Relaxed structures: Ni3Fe

Hydrostatic pressure was applied to Ni3Fe. The atoms and the lattice relaxed at each pressure.

Ni3Fe (Pm-3m), at 2.5 GPa, spin-polarized, relaxed in PBEsol (VASP):
{"group": "Pm-3m", "cell": {"a": 3.474}, "sites": [["Fe", "1a", 0, 0, 0], ["Ni", "3c", 0, 0.5, 0.5]]}

Ni3Fe (Pm-3m), at 2.5 GPa, spin-polarized, relaxed in r2SCAN (VASP):
{"group": "Pm-3m", "cell": {"a": 3.501}, "sites": [["Fe", "1a", 0, 0, 0], ["Ni", "3c", 0, 0.5, 0.5]]}

Ni3Fe (Pm-3m), at 5 GPa, spin-polarized, relaxed in PBEsol (VASP):
{"group": "Pm-3m", "cell": {"a": 3.462}, "sites": [["Fe", "1a", 0, 0, 0], ["Ni", "3c", 0, 0.5, 0.5]]}

Ni3Fe (Pm-3m), at 5 GPa, spin-polarized, relaxed in r2SCAN (VASP):
{"group": "Pm-3m", "cell": {"a": 3.488}, "sites": [["Fe", "1a", 0, 0, 0], ["Ni", "3c", 0, 0.5, 0.5]]}

Ni3Fe (Pm-3m), at 7.5 GPa, spin-polarized, relaxed in PBEsol (VASP):
{"group": "Pm-3m", "cell": {"a": 3.451}, "sites": [["Fe", "1a", 0, 0, 0], ["Ni", "3c", 0, 0.5, 0.5]]}

Ni3Fe (Pm-3m), at 7.5 GPa, spin-polarized, relaxed in r2SCAN (VASP):
{"group": "Pm-3m", "cell": {"a": 3.476}, "sites": [["Fe", "1a", 0, 0, 0], ["Ni", "3c", 0, 0.5, 0.5]]}
